Relaxed structures from a DFT study of interstitial Mo in AlAs (F-43m)

They can include metastable forms and reference structures, such as a clean host or a free molecule. Learned potentials proposed many of the starting structures, and made any amorphous part.

A periodic cell (Al64As64Mo), relaxed in r2SCAN:
129
Lattice="-11.3574 0 11.3574 0 11.3574 11.3574 -11.3574 11.3574 0" pbc="T T T"
Al -0.005 0.01 0.004
Al -2.834 0.011 2.833
Al -5.679 2.842 2.84
Al -2.841 5.679 2.842
Al -11.358 8.517 2.839
Al -5.681 8.518 2.839
Al -8.519 11.358 2.841
As -4.258 4.259 4.259
As -7.1 7.098 4.26
As -9.94 9.94 4.256
As -12.774 12.783 4.258
Al -8.518 2.839 5.679
Al -2.838 2.842 5.68
Al -5.678 5.678 5.678
Al -8.52 8.52 5.676
Al -2.839 8.518 5.681
Al -11.356 11.358 5.678
Al -5.679 11.357 5.678
As -7.098 4.26 7.099
As -9.937 7.098 7.096
As -4.259 7.098 7.1
As -12.778 9.935 7.091
As -7.098 9.937 7.098
As -15.621 12.778 7.092
As -9.933 12.78 7.093
As -12.774 15.622 7.096
Al -11.358 2.843 8.517
Al -5.678 2.839 8.519
Al -8.518 5.678 8.518
Al -11.357 8.518 8.515
Al -5.676 8.52 8.52
Al -14.194 11.359 8.506
Al -8.518 11.357 8.517
Al -2.841 11.358 8.518
Al -11.365 14.187 8.509
Al -14.194 17.037 8.521
Al -16.986 8.571 8.568
Al -8.573 16.982 8.574
As -9.938 4.259 9.938
As -12.777 7.095 9.93
As -7.096 7.098 9.937
As -9.939 9.939 9.939
As -4.256 9.94 9.94
As -18.461 12.778 9.934
As -12.779 12.772 9.932
As -7.095 12.78 9.932
As -15.613 15.615 9.94
As -12.773 18.462 9.936
As -15.588 9.959 9.966
As -9.962 15.584 9.964
Al -14.197 2.845 11.357
Al -8.517 2.842 11.358
Al -11.355 5.679 11.355
Al -14.189 8.504 11.365
Al -8.515 8.518 11.357
Al -2.839 8.517 11.358
Al -17.048 11.36 11.361
Al -11.358 11.356 11.36
Al -5.678 11.358 11.355
Al -14.195 14.192 11.359
Al -8.508 14.186 11.367
Al -17.033 17.037 11.359
Al -11.362 17.041 11.363
As -12.778 4.264 12.776
As -15.624 7.094 12.777
As -9.93 7.094 12.776
As -18.463 9.935 12.777
As -12.775 9.93 12.778
As -7.09 9.934 12.777
As -21.296 12.783 12.78
As -15.622 12.772 12.775
As -9.93 12.772 12.781
As -4.26 12.784 12.773
As -18.458 15.623 12.779
As -12.777 15.619 12.778
As -7.096 15.623 12.775
As -15.619 18.462 12.781
As -9.935 18.462 12.773
As -12.777 21.3 12.777
Al -11.359 2.844 14.195
Al -11.362 8.503 14.191
Al -14.194 11.355 14.195
Al -8.503 11.359 14.195
Al -17.045 14.187 14.189
Al -11.357 14.191 14.196
Al -19.876 17.033 14.212
Al -14.192 17.042 14.192
Al -8.52 17.037 14.196
Al -17.028 19.882 14.214
As -12.777 7.094 15.624
As -15.615 9.939 15.615
As -9.964 9.96 15.589
As -18.46 12.78 15.621
As -12.773 12.772 15.623
As -7.091 12.778 15.622
As -21.298 15.618 15.613
As -15.59 15.583 15.591
As -9.94 15.615 15.614
As -18.449 18.458 15.614
As -12.782 18.463 15.619
As -15.607 21.31 15.606
Al -8.566 8.571 16.987
Al -11.359 11.359 17.05
Al -19.88 14.214 17.031
Al -14.187 14.186 17.046
Al -22.698 17.034 17.037
Al -16.98 16.983 16.978
Al -11.359 17.038 17.033
Al -14.215 19.883 17.027
Al -17.031 22.699 17.032
As -15.616 18.46 18.447
As -12.777 9.934 18.463
As -15.623 12.78 18.46
As -9.933 12.779 18.462
As -18.456 15.62 18.454
As -12.779 15.623 18.457
As -21.295 18.459 18.464
Mo -18.456 18.465 18.454
As -18.456 21.301 18.457
Al -17.033 14.213 19.879
Al -14.212 17.034 19.875
Al -22.698 19.882 19.884
Al -19.88 22.701 19.881
As -12.781 12.783 21.294
As -15.615 15.619 21.296
As -18.464 18.461 21.296
As -21.304 21.308 21.304
Al -17.037 17.035 22.699
Al -19.884 19.883 22.699

A periodic cell (Al64As64Mo, charge +1, net moment 1 μB), relaxed in r2SCAN:
129
Lattice="-11.3574 0 11.3574 0 11.3574 11.3574 -11.3574 11.3574 0" pbc="T T T"
Al -0.011 0.017 0.01
Al -2.832 2.838 0.008
Al -2.83 0.017 2.829
Al -5.676 2.844 2.843
Al -0.009 2.838 2.83
Al -8.516 5.683 2.843
Al -2.845 5.674 2.844
Al -11.358 8.525 2.838
Al -5.684 8.519 2.842
Al -8.527 11.36 2.844
As -4.265 4.263 4.265
As -7.099 7.103 4.26
As -9.937 9.936 4.261
As -12.776 12.785 4.261
Al -5.663 0.003 5.665
Al -8.516 2.841 5.681
Al -2.843 2.843 5.676
Al -11.353 5.683 5.681
Al -5.683 5.683 5.682
Al 0 5.67 5.669
Al -8.516 8.52 5.681
Al -2.843 8.518 5.683
Al -11.353 11.361 5.67
Al -5.684 11.364 5.682
As -7.099 4.261 7.098
As -9.937 7.103 7.098
As -4.261 7.103 7.099
As -12.777 9.935 7.091
As -7.099 9.944 7.098
As -15.619 12.778 7.1
As -9.927 12.79 7.09
As -12.778 15.623 7.098
Al -8.534 0.003 8.533
Al -11.354 2.843 8.521
Al -5.682 2.842 8.516
Al -14.197 5.671 8.529
Al -8.515 5.684 8.515
Al -2.844 5.682 8.516
Al -11.354 8.519 8.514
Al -5.682 8.52 8.516
Al -14.188 11.36 8.505
Al -8.514 11.364 8.514
Al -2.845 11.361 8.526
Al -11.383 14.169 8.5
Al -11.355 19.89 8.544
Al -16.974 8.582 8.572
Al -8.649 16.982 8.643
As -9.933 4.264 9.932
As -12.774 7.099 9.933
As -7.099 7.103 9.937
As -9.93 9.938 9.931
As -4.261 9.936 9.936
As -18.456 12.777 9.935
As -12.784 12.768 9.942
As -7.09 12.79 9.926
As -15.621 15.621 9.934
As -12.78 18.457 9.938
As -15.584 9.958 9.971
As -9.997 15.543 9.998
Al -14.207 14.196 11.35
Al -8.521 2.843 11.354
Al -17.026 5.673 11.354
Al -11.352 5.674 11.353
Al -5.681 5.682 11.354
Al -14.182 8.501 11.373
Al -8.514 8.518 11.356
Al -2.839 8.525 11.359
Al -11.351 11.347 11.352
Al -17.051 11.36 11.366
Al -5.671 11.36 11.352
Al -8.499 14.17 11.383
Al -11.379 17.045 11.379
Al -8.545 19.89 11.351
As -12.778 4.27 12.777
As -15.622 7.098 12.779
As -9.934 7.098 12.775
As -18.465 9.934 12.776
As -12.777 9.94 12.778
As -7.09 9.935 12.778
As -21.293 12.785 12.778
As -15.615 12.768 12.772
As -9.941 12.768 12.783
As -4.262 12.786 12.776
As -18.458 15.624 12.778
As -12.778 15.6 12.778
As -7.097 15.625 12.776
As -15.617 18.456 12.776
As -9.938 18.458 12.778
As -12.778 21.302 12.777
Al -8.529 5.672 14.199
Al -11.373 8.501 14.183
Al -14.204 11.348 14.203
Al -8.504 11.361 14.189
Al -17.056 14.171 14.173
Al -11.349 14.196 14.206
Al -14.176 17.045 14.177
Al -17.01 19.89 14.202
As -12.78 7.098 15.621
As -15.625 9.938 15.624
As -9.971 9.959 15.584
As -18.467 12.79 15.628
As -12.772 12.768 15.613
As -7.098 12.777 15.62
As -15.559 15.545 15.56
As -21.308 15.624 15.604
As -9.934 15.621 15.62
As -18.436 18.447 15.621
As -12.776 18.458 15.617
As -15.608 21.315 15.607
Al -16.907 16.986 16.913
Al -8.579 8.581 16.981
Al -19.887 14.235 17.028
Al -14.2 19.892 17.01
Al -11.367 11.361 17.05
Al -14.172 14.17 17.055
As -15.617 18.448 18.436
As -12.778 9.935 18.463
As -15.628 12.789 18.464
As -9.936 12.777 18.456
As -12.777 15.623 18.457
As -18.457 15.698 18.457
As -21.294 18.446 18.476
Mo -18.457 18.453 18.455
As -18.456 21.307 18.456
Al -17.027 14.234 19.884
As -12.779 12.786 21.292
As -15.605 15.623 21.306
As -18.478 18.447 21.288
As -21.306 21.315 21.303

A periodic cell (Al64As64Mo, charge +3, net moment 3 μB), relaxed in r2SCAN:
129
Lattice="-11.3574 0 11.3574 0 11.3574 11.3574 -11.3574 11.3574 0" pbc="T T T"
Al -0.02 0.019 0.02
Al -2.819 2.819 0.02
Al -5.643 5.646 0.01
Al -8.551 8.554 0.008
Al -2.82 0.019 2.82
Al -5.663 2.843 2.843
Al -0.02 2.818 2.819
Al -8.512 5.685 2.848
Al -2.843 5.661 2.844
Al -11.354 8.532 2.844
Al -5.683 8.514 2.849
Al -8.534 11.353 2.844
As -4.267 4.267 4.268
As -7.098 7.1 4.26
As -9.93 9.93 4.267
As -12.777 12.777 4.264
Al -5.645 0.011 5.645
Al -0.009 5.646 5.644
Al -14.189 8.554 5.645
Al -8.553 14.19 5.644
Al -8.514 2.85 5.683
Al -2.842 2.842 5.664
Al -11.349 5.685 5.685
Al -5.684 5.685 5.685
Al -8.512 8.512 5.685
Al -2.848 8.513 5.683
Al -11.353 11.353 5.663
Al -5.685 11.35 5.685
As -7.099 4.261 7.098
As -9.938 7.1 7.099
As -4.26 7.101 7.097
As -12.778 9.932 7.099
As -7.099 9.938 7.098
As -15.624 12.778 7.1
As -9.93 12.78 7.097
As -12.776 15.626 7.097
Al -11.354 2.843 8.534
Al -5.684 2.85 8.514
Al -8.512 5.685 8.512
Al -2.848 5.685 8.512
Al -11.349 8.513 8.514
Al -5.685 8.512 8.512
Al -14.165 11.39 8.493
Al -8.512 11.35 8.512
Al -2.844 11.353 8.535
Al -11.387 14.167 8.491
Al -8.552 0.01 8.552
Al -14.188 5.646 8.554
Al -0.009 8.554 8.552
Al -5.643 14.189 8.554
Al -16.903 8.654 8.651
Al -8.65 16.906 8.65
As -9.929 4.267 9.93
As -12.777 7.1 9.933
As -7.1 7.101 9.937
As -9.931 9.934 9.93
As -4.267 9.929 9.93
As -18.455 12.778 9.931
As -12.777 12.781 9.948
As -7.097 12.779 9.931
As -15.623 15.627 9.931
As -12.775 18.458 9.929
As -15.534 10.018 10.021
As -10.015 15.537 10.017
Al -5.685 5.685 11.349
Al -8.514 8.513 11.348
Al -11.346 11.348 11.345
Al -14.208 14.211 11.347
Al -8.533 2.842 11.354
Al -11.353 5.661 11.353
Al -14.164 8.492 11.391
Al -2.843 8.532 11.354
Al -17.061 11.39 11.39
Al -5.662 11.353 11.353
Al -8.49 14.166 11.389
Al -11.387 17.063 11.387
As -12.777 4.264 12.777
As -15.621 7.1 12.778
As -9.933 7.1 12.777
As -18.456 9.932 12.777
As -7.099 9.933 12.777
As -12.777 9.953 12.777
As -21.29 12.777 12.777
As -15.606 12.781 12.778
As -9.949 12.781 12.776
As -4.264 12.777 12.777
As -18.457 15.625 12.778
As -12.777 15.61 12.777
As -7.097 15.625 12.777
As -15.625 18.458 12.778
As -9.929 18.458 12.776
As -12.777 21.291 12.777
Al -8.553 5.646 14.188
Al -11.39 8.492 14.164
Al -5.645 8.554 14.188
Al -14.209 11.348 14.209
Al -8.493 11.391 14.164
Al -17.064 14.167 14.167
Al -11.347 14.211 14.208
Al -14.167 17.063 14.167
As -10.02 10.02 15.533
As -15.538 15.537 15.539
As -12.777 7.1 15.622
As -15.624 9.934 15.624
As -18.458 12.78 15.624
As -12.778 12.781 15.606
As -7.099 12.779 15.623
As -21.312 15.602 15.599
As -9.932 15.626 15.623
As -12.779 18.458 15.626
As -15.602 21.313 15.601
As -18.453 18.455 15.661
Al -8.652 8.654 16.903
Al -16.904 16.906 16.904
Al -11.39 11.39 17.061
Al -14.166 14.166 17.064
As -12.777 9.933 18.455
As -15.623 12.779 18.457
As -9.931 12.778 18.455
As -12.778 15.625 18.457
As -18.455 15.662 18.457
As -21.25 18.455 18.459
Mo -18.456 18.458 18.456
As -15.662 18.455 18.454
As -18.455 21.252 18.456
As -12.777 12.777 21.291
As -15.6 15.602 21.313
As -18.457 18.454 21.251
As -21.31 21.313 21.31

A periodic cell (Al27As27Mo, charge +3, net moment 3 μB), relaxed in HSE06:
55
Lattice="-8.5181 0 8.5181 0 8.5181 8.5181 -8.5181 8.5181 0" pbc="T T T"
Al -0.015 2.791 2.802
Al -2.86 5.652 2.84
Al -5.722 8.496 2.799
As -4.271 4.246 4.25
As -7.101 7.075 4.252
As -9.958 9.932 4.254
Al -8.529 8.501 5.616
Al -2.861 2.833 5.659
Al -5.681 5.652 5.66
Al -0.016 5.693 5.703
Al -2.818 8.495 5.702
Al -11.236 5.798 5.803
Al -5.82 11.21 5.801
As -7.1 4.244 7.081
As -4.272 7.074 7.081
As -12.785 9.932 7.08
As -9.957 12.759 7.081
As -9.868 7.158 7.171
As -7.18 9.847 7.162
Al -5.718 2.791 8.505
Al -8.529 5.598 8.509
Al -2.818 5.693 8.504
Al -11.424 8.501 8.509
Al -5.632 8.501 8.509
Al -0.011 8.499 8.51
Al -2.82 11.309 8.515
Al -8.529 11.391 8.509
Al -5.722 14.211 8.514
As -7.191 7.161 9.846
As -9.957 4.244 9.939
As -12.787 7.075 9.938
As -9.877 9.847 9.857
As -15.636 9.915 9.92
As -4.273 9.932 9.939
As -7.101 12.76 9.937
As -9.942 15.61 9.922
As -12.778 12.755 9.977
Al -5.823 5.8 11.215
Al -11.238 11.21 11.219
Al -2.819 8.506 11.319
Al -8.524 14.212 11.316
Al -8.529 8.501 11.405
Al -5.68 11.35 11.359
As -9.957 7.074 12.766
As -7.1 9.932 12.765
As -12.787 9.97 12.769
As -15.579 12.755 12.778
Mo -12.788 12.764 12.768
As -9.997 12.757 12.761
As -12.786 15.558 12.77
Al -5.72 8.506 14.219
Al -8.524 11.309 14.218
As -9.94 9.915 15.617
As -12.795 12.756 15.56
As -15.635 15.61 15.615

A periodic cell (Al27As27Mo, charge +2, net moment 2 μB), relaxed in HSE06:
55
Lattice="-8.5181 0 8.5181 0 8.5181 8.5181 -8.5181 8.5181 0" pbc="T T T"
Al -0.016 2.799 2.812
Al -2.859 5.656 2.834
Al -5.712 8.511 2.81
As -4.271 4.247 4.25
As -7.105 7.079 4.247
As -9.952 9.931 4.257
Al -8.531 8.495 5.633
Al -2.857 2.832 5.664
Al -5.686 5.656 5.662
Al -0.017 5.686 5.695
Al -2.835 8.512 5.684
Al -11.272 5.812 5.759
Al -5.836 11.226 5.771
As -7.105 4.238 7.077
As -4.266 7.077 7.078
As -12.784 9.932 7.086
As -9.953 12.76 7.087
As -9.874 7.128 7.166
As -7.161 9.84 7.166
Al -5.708 2.801 8.508
Al -8.514 5.604 8.525
Al -2.826 5.684 8.509
Al -11.408 8.495 8.506
Al -5.638 8.481 8.528
Al -0.013 8.504 8.507
Al -2.839 11.325 8.495
Al -8.526 11.373 8.51
Al -5.714 14.204 8.497
As -9.962 4.238 9.933
As -12.794 7.079 9.933
As -7.139 7.105 9.896
As -9.871 9.837 9.871
As -15.637 9.922 9.92
As -4.269 9.938 9.933
As -7.106 12.767 9.932
As -9.947 15.615 9.921
As -12.762 12.742 9.953
Al -11.255 11.221 11.209
Al -5.752 5.751 11.298
Al -2.823 8.515 11.326
Al -8.54 14.204 11.325
Al -8.509 8.48 11.397
Al -5.685 11.351 11.353
As -9.961 7.078 12.77
As -7.107 9.937 12.767
As -12.789 9.982 12.764
As -15.615 12.745 12.792
Mo -12.792 12.776 12.765
As -10.008 12.754 12.752
As -12.771 15.613 12.784
Al -5.714 8.515 14.213
Al -8.543 11.324 14.199
As -12.804 12.756 15.545
As -9.945 9.92 15.611
As -15.637 15.615 15.608

A periodic cell (Al27As27Mo, charge +1, net moment 1 μB), relaxed in HSE06:
55
Lattice="-8.5181 0 8.5181 0 8.5181 8.5181 -8.5181 8.5181 0" pbc="T T T"
Al -2.857 5.664 2.836
Al -8.525 11.335 2.829
As -7.099 7.084 4.237
As -4.27 4.245 4.25
As -9.952 9.927 4.252
Al -8.544 8.476 5.636
Al -2.853 2.826 5.668
Al -11.312 5.72 5.717
Al -5.683 5.665 5.665
Al -8.524 14.193 5.698
Al -5.821 11.279 5.796
As -7.098 4.24 7.08
As -9.921 7.086 7.121
As -4.254 7.082 7.08
As -7.16 9.832 7.145
As -12.789 9.928 7.086
As -9.946 12.755 7.092
Al -8.528 5.618 8.511
Al -11.406 8.477 8.495
Al -5.649 8.476 8.527
Al -0.012 8.521 8.508
Al -14.21 11.336 8.514
Al -8.529 11.344 8.511
Al -2.848 11.338 8.504
Al -11.338 14.192 8.516
Al -5.72 14.194 8.502
As -9.959 4.24 9.939
As -12.804 7.083 9.939
As -7.136 7.088 9.901
As -9.898 9.833 9.879
As -15.633 9.937 9.924
As -4.267 9.929 9.934
As -12.757 12.753 9.939
As -7.112 12.758 9.926
As -9.94 15.622 9.92
Al -11.238 11.283 11.226
Al -5.743 5.717 11.301
Al -14.215 8.537 11.343
Al -2.835 8.502 11.337
Al -8.533 14.196 11.32
Al -8.513 8.476 11.386
Al -5.687 11.345 11.35
As -9.955 12.756 12.738
As -9.959 7.082 12.781
As -7.105 9.928 12.769
As -12.79 10.011 12.769
As -15.62 12.752 12.798
Mo -12.789 12.777 12.767
As -12.787 15.611 12.769
Al -11.362 8.535 14.192
Al -5.703 8.502 14.201
Al -8.531 11.336 14.191
As -9.946 9.939 15.609
As -12.821 12.755 15.594
As -15.637 15.622 15.614

A periodic cell (Al27As27Mo), relaxed in HSE06:
55
Lattice="-8.5181 0 8.5181 0 8.5181 8.5181 -8.5181 8.5181 0" pbc="T T T"
Al -5.679 2.838 2.841
Al -2.839 5.676 2.841
As -7.092 7.089 4.239
As -4.259 4.26 4.261
As -9.942 9.94 4.253
Al -11.31 5.73 5.73
Al -5.679 5.676 5.68
Al -8.517 8.504 5.651
Al -5.737 11.295 5.741
Al -11.356 11.356 5.681
As -7.091 4.238 7.093
As -9.906 7.119 7.132
As -4.237 7.088 7.093
As -12.784 9.94 7.096
As -7.13 9.892 7.136
As -9.939 12.787 7.099
Al -8.519 0.013 8.517
Al -8.517 5.638 8.523
Al -11.387 8.504 8.522
Al -5.645 8.504 8.522
Al -14.187 11.353 8.539
Al -8.517 11.375 8.521
Al -11.345 14.195 8.541
As -9.945 4.236 9.949
As -12.799 7.089 9.948
As -7.125 7.119 9.912
As -15.62 9.946 9.938
As -9.902 9.891 9.908
As -4.247 9.94 9.947
As -12.764 12.782 9.947
As -7.098 12.789 9.944
As -9.932 15.635 9.931
Al -5.722 5.728 11.314
Al -11.299 11.296 11.298
Al -8.542 14.198 11.348
Al -14.2 8.538 11.357
Al -8.516 8.503 11.392
Al -17.015 11.355 11.373
Al -11.356 17.016 11.362
As -9.945 7.089 12.801
As -12.78 9.95 12.775
As -7.094 9.941 12.789
As -15.604 12.783 12.794
Mo -12.778 12.794 12.777
As -9.95 12.785 12.763
As -12.777 15.615 12.782
Al -11.358 8.538 14.199
Al -8.538 11.357 14.188
Al -17.015 14.194 14.21
Al -14.197 17.019 14.201
As -9.94 9.947 15.617
As -12.794 12.787 15.609
As -15.624 15.632 15.623
Al -11.369 11.357 17.019
Al -14.21 14.197 17.018

A periodic cell (Al27As27Mo, charge +4, net moment 2 μB), relaxed in HSE06:
55
Lattice="-8.5181 0 8.5181 0 8.5181 8.5181 -8.5181 8.5181 0" pbc="T T T"
Al -0.105 0.106 0.107
Al -2.728 2.775 0.079
Al -5.663 5.653 0.185
Al -2.72 0.113 2.707
Al -0.077 2.74 2.729
Al -5.654 2.842 2.861
Al -8.478 5.659 2.875
Al -2.849 5.651 2.86
Al -5.672 8.466 2.861
As -4.254 4.252 4.259
As -7.075 7.072 4.266
As -9.916 9.926 4.299
Al -5.669 0.149 5.668
Al -8.476 2.839 5.681
Al -2.849 2.849 5.657
Al -11.168 5.672 5.669
Al -5.665 5.656 5.671
Al -0.172 5.687 5.665
Al -8.482 8.469 5.665
Al -2.861 8.484 5.679
Al -5.661 11.183 5.684
As -7.076 4.249 7.079
As -9.905 7.109 7.128
As -4.26 7.078 7.076
As -12.73 9.933 7.113
As -7.117 9.907 7.108
As -9.941 12.74 7.113
Al -5.673 2.842 8.475
Al -8.472 5.653 8.482
Al -2.862 5.666 8.473
Al -11.332 8.509 8.528
Al -5.654 8.487 8.475
Al -8.51 11.337 8.519
As -9.911 4.304 9.936
As -7.118 7.129 9.893
As -15.546 9.922 9.934
As -9.934 9.943 9.926
As -4.291 9.946 9.909
As -12.745 12.735 9.903
As -9.927 15.532 9.932
As -12.73 7.107 9.957
As -7.115 12.729 9.965
Al -5.669 5.682 11.154
Al -8.526 8.519 11.323
Al -11.347 11.337 11.344
As -9.955 7.128 12.732
As -12.753 9.909 12.743
As -7.115 9.929 12.736
As -12.716 15.567 12.741
As -9.908 12.725 12.752
As -15.61 12.754 12.751
Mo -14.194 14.202 14.166
As -9.935 9.931 15.562
As -12.774 12.74 15.626
As -15.611 15.56 15.655

A periodic cell (Al27As27Mo, charge -2, net moment 2 μB), relaxed in HSE06:
55
Lattice="-8.5181 0 8.5181 0 8.5181 8.5181 -8.5181 8.5181 0" pbc="T T T"
Al -2.834 2.851 0.015
Al -0.062 0.066 0.058
Al -2.784 0.063 2.794
Al -5.675 8.499 2.824
As -4.259 4.254 4.26
As -7.103 7.092 4.256
As -9.92 9.963 4.268
Al -5.676 5.675 5.685
Al -8.533 8.499 5.687
Al -5.698 11.311 5.661
Al -11.353 11.357 5.703
As -7.104 4.254 7.102
As -9.974 7.08 7.076
As -4.251 7.096 7.112
As -12.792 9.919 7.084
As -7.109 9.911 7.109
As -9.907 12.779 7.104
Al -8.518 5.703 8.513
Al -11.371 8.507 8.508
Al -5.686 8.5 8.543
Al -8.509 11.348 8.534
Al -14.181 11.352 8.523
Al -11.345 14.178 8.532
As -9.95 4.287 9.932
As -12.799 7.079 9.908
As -9.93 9.913 9.948
As -4.26 9.962 9.925
As -7.08 12.797 9.915
As -9.935 15.61 9.948
As -7.082 7.071 9.976
As -15.618 9.962 9.959
As -12.773 12.775 9.963
Al -8.548 2.848 11.334
Al -11.364 5.704 11.367
Al -8.492 8.505 11.389
Al -11.347 11.347 11.366
Al -5.702 11.347 11.363
Al -14.155 14.193 11.444
Al -8.523 14.17 11.357
As -12.692 15.762 12.617
As -15.665 12.689 12.718
As -9.899 7.07 12.804
As -12.771 9.91 12.768
As -7.061 9.902 12.822
As -9.97 12.798 12.798
Al -11.471 14.252 14.148
Al -11.339 8.499 14.193
Al -8.521 11.349 14.178
Al -16.938 14.202 14.249
Mo -14.179 14.208 14.226
Al -14.174 16.901 14.227
As -9.963 9.966 15.617
As -12.763 12.663 15.636
As -15.767 15.77 15.728
Al -14.244 14.247 16.931

A periodic cell (Al27As27Mo, charge -4), relaxed in HSE06:
55
Lattice="-8.5181 0 8.5181 0 8.5181 8.5181 -8.5181 8.5181 0" pbc="T T T"
Al -2.809 2.794 0.02
Al -8.495 11.263 2.842
As -4.232 4.238 4.244
As -7.085 7.09 4.241
As -9.931 9.9 4.267
Al -5.664 5.659 5.671
Al -8.504 8.498 5.709
Al -11.336 11.326 5.7
As -7.058 9.982 7.04
As -7.098 4.243 7.1
As -9.956 7.05 7.064
As -4.248 7.107 7.088
As -12.784 9.891 7.075
As -9.892 12.783 7.072
Al -8.518 5.681 8.538
Al -11.354 8.474 8.502
Al -5.704 8.529 8.502
Al -0.032 8.513 8.519
Al -14.163 11.329 8.517
Al -8.493 11.343 8.499
Al -11.35 14.152 8.5
As -12.78 7.042 9.903
As -15.598 9.898 9.914
As -9.923 9.915 9.93
As -4.244 9.912 9.935
As -7.059 12.773 9.9
As -9.924 15.573 9.919
As -9.903 4.199 9.951
As -7.054 7.077 9.955
As -12.786 12.788 9.953
Al -11.309 5.678 11.346
Al -14.143 8.5 11.336
Al -5.685 11.322 11.349
Al -8.501 14.144 11.339
Al -11.309 17.015 11.318
Al -8.491 8.485 11.371
Al -11.359 11.348 11.352
Al -14.154 14.196 11.484
As -15.78 12.799 12.585
As -12.682 15.758 12.678
As -9.896 7.073 12.814
As -7.065 9.897 12.803
As -12.819 9.988 12.786
As -9.964 12.791 12.778
Al -11.362 8.533 14.143
Al -8.522 11.341 14.161
Al -14.223 11.561 14.151
Al -16.876 14.196 14.228
Mo -14.192 14.169 14.186
Al -11.499 14.176 14.172
Al -14.192 16.888 14.204
As -9.936 9.928 15.597
As -12.635 12.683 15.711
As -15.67 15.731 15.746
Al -14.172 14.146 16.882

A periodic cell (Al27As27Mo, charge +6), relaxed in HSE06:
55
Lattice="-8.5181 0 8.5181 0 8.5181 8.5181 -8.5181 8.5181 0" pbc="T T T"
Al -0.141 0.14 0.144
Al -2.68 2.677 0.137
Al -5.666 5.694 0.236
Al -2.67 0.139 2.675
Al -0.136 2.672 2.682
Al -5.646 2.857 2.861
Al -2.861 5.639 2.865
Al -8.46 5.668 2.877
Al -5.675 8.455 2.879
As -4.255 4.25 4.261
As -7.064 7.059 4.273
As -9.911 9.914 4.332
Al -5.669 0.243 5.665
Al -8.473 2.856 5.685
Al -2.858 2.856 5.656
Al -5.663 5.643 5.672
Al -11.1 5.693 5.669
Al -0.235 5.693 5.662
Al -8.459 8.452 5.665
Al -2.872 8.458 5.679
Al -5.673 11.105 5.667
As -7.076 4.25 7.079
As -9.892 7.129 7.147
As -4.265 7.063 7.069
As -7.121 9.895 7.128
As -12.718 9.955 7.138
As -9.945 12.729 7.122
Al -5.684 2.856 8.477
Al -8.471 5.638 8.475
Al -2.87 5.671 8.467
Al -11.323 8.528 8.533
Al -5.653 8.457 8.466
Al -8.511 11.336 8.516
As -9.926 4.304 9.929
As -7.145 7.136 9.891
As -15.526 9.914 9.943
As -4.318 9.917 9.917
As -9.929 9.956 9.924
As -12.735 12.728 9.908
As -9.921 15.511 9.93
As -12.71 7.131 9.964
As -7.116 12.728 9.95
Al -5.675 5.694 11.1
Al -8.533 8.534 11.32
Al -11.34 11.335 11.341
As -9.962 7.136 12.708
As -12.73 9.899 12.733
As -7.136 9.959 12.714
As -9.906 12.726 12.737
As -15.57 12.785 12.805
As -12.791 15.569 12.797
Mo -14.182 14.172 14.19
As -9.937 9.919 15.53
As -12.798 12.784 15.57
As -15.578 15.571 15.578

A periodic cell (Al27As27Mo, charge -3, net moment 1 μB), relaxed in HSE06:
55
Lattice="-8.5181 0 8.5181 0 8.5181 8.5181 -8.5181 8.5181 0" pbc="T T T"
Al -0.032 0.013 0.02
Al -2.771 0.04 2.776
As -4.233 4.238 4.242
As -9.894 9.941 4.24
As -7.096 7.093 4.254
Al -5.661 5.662 5.665
Al -8.511 8.51 5.705
Al -11.325 11.33 5.683
As -9.979 7.029 7.019
As -12.781 9.881 7.046
As -7.041 9.967 7.049
As -7.088 4.245 7.09
As -4.252 7.09 7.103
As -9.906 12.775 7.095
Al -8.504 5.709 8.5
Al -11.338 8.48 8.469
Al -5.705 8.503 8.521
Al -14.151 11.324 8.487
Al -8.493 11.323 8.499
Al -11.355 14.153 8.522
As -9.919 4.253 9.904
As -12.759 7.107 9.932
As -15.594 9.93 9.915
As -9.912 9.892 9.923
As -4.241 9.939 9.899
As -7.099 12.761 9.936
As -9.925 15.585 9.925
As -7.026 7.021 9.981
As -12.784 12.76 9.95
Al -8.51 2.819 11.305
Al -11.327 5.68 11.345
Al -11.339 11.337 11.339
Al -5.676 11.321 11.347
Al -14.175 8.514 11.355
Al -8.463 8.473 11.352
Al -8.522 14.159 11.363
Al -14.126 14.125 11.53
As -12.656 15.775 12.624
As -9.909 7.094 12.787
As -12.764 9.94 12.77
As -7.05 9.88 12.799
As -15.804 12.698 12.766
As -9.953 12.764 12.784
Al -14.126 11.479 14.117
Al -11.526 14.148 14.101
Mo -14.145 14.17 14.138
Al -11.351 8.506 14.178
Al -8.491 11.331 14.156
Al -16.96 14.228 14.227
Al -14.181 16.856 14.186
As -9.93 9.941 15.593
As -15.696 15.703 15.744
As -12.792 12.748 15.803
Al -11.336 11.347 17.017
Al -14.224 14.228 17.03

A periodic cell (Al27As27Mo, charge -1, net moment 1 μB), relaxed in HSE06:
55
Lattice="-8.5181 0 8.5181 0 8.5181 8.5181 -8.5181 8.5181 0" pbc="T T T"
Al -5.674 2.838 2.844
Al -2.843 5.672 2.837
Al -5.666 8.516 2.852
As -4.259 4.27 4.26
As -7.098 7.09 4.254
As -9.937 9.947 4.256
Al -2.844 2.839 5.678
Al -11.311 5.735 5.733
Al -5.676 5.671 5.684
Al -14.184 8.513 5.676
Al -8.515 8.504 5.658
Al -2.858 8.515 5.665
Al -5.723 11.278 5.741
As -7.09 4.232 7.097
As -9.9 7.122 7.134
As -4.249 7.095 7.098
As -12.78 9.949 7.097
As -7.132 9.902 7.142
As -9.939 12.793 7.097
Al -8.519 0.01 8.517
Al -8.515 5.627 8.523
Al -11.386 8.505 8.519
Al -5.649 8.505 8.526
Al -14.186 11.343 8.55
Al -8.514 11.379 8.525
Al -11.355 14.199 8.542
As -9.944 4.231 9.947
As -12.788 7.096 9.941
As -7.131 7.122 9.911
As -15.611 9.93 9.948
As -9.901 9.9 9.904
As -4.25 9.949 9.943
As -12.767 12.785 9.946
As -7.095 12.799 9.948
As -9.939 15.64 9.936
Al -5.725 5.73 11.31
Al -11.318 11.277 11.295
Al -8.513 8.505 11.386
Al -17.004 11.348 11.368
Al -8.547 14.201 11.356
Al -11.366 17.03 11.369
As -9.938 7.09 12.787
As -12.782 9.948 12.775
As -7.097 9.949 12.79
As -15.599 12.779 12.795
Mo -12.78 12.799 12.777
As -9.958 12.782 12.761
As -12.777 15.622 12.78
Al -8.548 11.353 14.193
Al -17.009 14.196 14.203
As -9.948 9.932 15.606
As -12.79 12.789 15.609
As -15.618 15.638 15.619
Al -11.368 11.349 17.009
Al -14.2 14.203 17.017
